Relaxed structures: SrCaPb

Shear strain was applied to SrCaPb between [010] and [001]. The strain is the decrease of the right angle between them, in hundredths of a radian. Only the atoms relaxed in the strained cells.

SrCaPb (Pnma), relaxed in r2SCAN (VASP):
{"group": "Pnma", "cell": {"a": 8.517, "b": 5.216, "c": 9.669}, "sites": [["Ca", "4c", 0.1488, 0.25, 0.4285], ["Pb", "4c", 0.2354, 0.75, 0.6081], ["Sr", "4c", 0.021, 0.25, 0.8181]]}

SrCaPb (Pnma), relaxed in PBEsol (Quantum ESPRESSO):
{"group": "Pnma", "cell": {"a": 8.369, "b": 5.177, "c": 9.58}, "sites": [["Ca", "4c", 0.151, 0.25, 0.429], ["Pb", "4c", 0.2363, 0.75, 0.6083], ["Sr", "4c", 0.0206, 0.25, 0.816]]}

SrCaPb (Pnma), relaxed in LDA (SIESTA):
{"group": "Pnma", "cell": {"a": 8.238, "b": 5.119, "c": 9.443}, "sites": [["Ca", "4c", 0.1521, 0.25, 0.4283], ["Pb", "4c", 0.2367, 0.75, 0.607], ["Sr", "4c", 0.0197, 0.25, 0.8143]]}

SrCaPb (Pnma), +1.2% shear strain between [010] and [001], relaxed in r2SCAN (VASP):
{"group": "P2_1/c", "cell": {"a": 5.216, "b": 8.517, "c": 10.931, "beta": 117.81}, "sites": [["Ca", "4e", 0.3223, 0.6488, 0.0715], ["Pb", "4e", 0.3551, 0.2354, 0.6081], ["Sr", "4e", 0.0687, 0.021, 0.8181]]}

SrCaPb (Pnma), +1.2% shear strain between [010] and [001], relaxed in PBEsol (Quantum ESPRESSO):
{"group": "P2_1/c", "cell": {"a": 5.178, "b": 8.367, "c": 10.835, "beta": 117.86}, "sites": [["Ca", "4e", 0.3218, 0.6511, 0.0712], ["Pb", "4e", 0.3552, 0.2363, 0.608], ["Sr", "4e", 0.0665, 0.0206, 0.816]]}

SrCaPb (Pnma), +1.2% shear strain between [010] and [001], relaxed in LDA (SIESTA):
{"group": "P2_1/c", "cell": {"a": 5.12, "b": 8.236, "c": 10.688, "beta": 117.93}, "sites": [["Ca", "4e", 0.3223, 0.6521, 0.0718], ["Pb", "4e", 0.3543, 0.2367, 0.607], ["Sr", "4e", 0.0648, 0.0197, 0.8143]]}

SrCaPb (Pnma), +2.4% shear strain between [010] and [001], relaxed in r2SCAN (VASP):
{"group": "P2_1/c", "cell": {"a": 5.216, "b": 8.517, "c": 10.876, "beta": 117.27}, "sites": [["Ca", "4e", 0.3231, 0.6488, 0.0715], ["Pb", "4e", 0.3522, 0.2354, 0.608], ["Sr", "4e", 0.0694, 0.021, 0.8182]]}

SrCaPb (Pnma), +2.4% shear strain between [010] and [001], relaxed in PBEsol (Quantum ESPRESSO):
{"group": "P2_1/c", "cell": {"a": 5.178, "b": 8.367, "c": 10.781, "beta": 117.32}, "sites": [["Ca", "4e", 0.3225, 0.6511, 0.0712], ["Pb", "4e", 0.3524, 0.2363, 0.608], ["Sr", "4e", 0.0671, 0.0206, 0.8161]]}

SrCaPb (Pnma), +2.4% shear strain between [010] and [001], relaxed in LDA (SIESTA):
{"group": "P2_1/c", "cell": {"a": 5.12, "b": 8.236, "c": 10.634, "beta": 117.4}, "sites": [["Ca", "4e", 0.3228, 0.6522, 0.0718], ["Pb", "4e", 0.3516, 0.2368, 0.6069], ["Sr", "4e", 0.0655, 0.0197, 0.8143]]}

SrCaPb (Pnma), +3.6% shear strain between [010] and [001], relaxed in r2SCAN (VASP):
{"group": "P2_1/c", "cell": {"a": 5.216, "b": 8.517, "c": 10.821, "beta": 116.74}, "sites": [["Ca", "4e", 0.3239, 0.6488, 0.0716], ["Pb", "4e", 0.3493, 0.2354, 0.608], ["Sr", "4e", 0.0702, 0.021, 0.8183]]}

SrCaPb (Pnma), +3.6% shear strain between [010] and [001], relaxed in PBEsol (Quantum ESPRESSO):
{"group": "P2_1/c", "cell": {"a": 5.179, "b": 8.367, "c": 10.726, "beta": 116.78}, "sites": [["Ca", "4e", 0.3233, 0.6512, 0.0713], ["Pb", "4e", 0.3496, 0.2363, 0.6079], ["Sr", "4e", 0.0677, 0.0205, 0.8161]]}

SrCaPb (Pnma), +3.6% shear strain between [010] and [001], relaxed in LDA (SIESTA):
{"group": "P2_1/c", "cell": {"a": 5.12, "b": 8.236, "c": 10.581, "beta": 116.86}, "sites": [["Ca", "4e", 0.3234, 0.6522, 0.0718], ["Pb", "4e", 0.349, 0.2368, 0.6069], ["Sr", "4e", 0.0662, 0.0197, 0.8145]]}
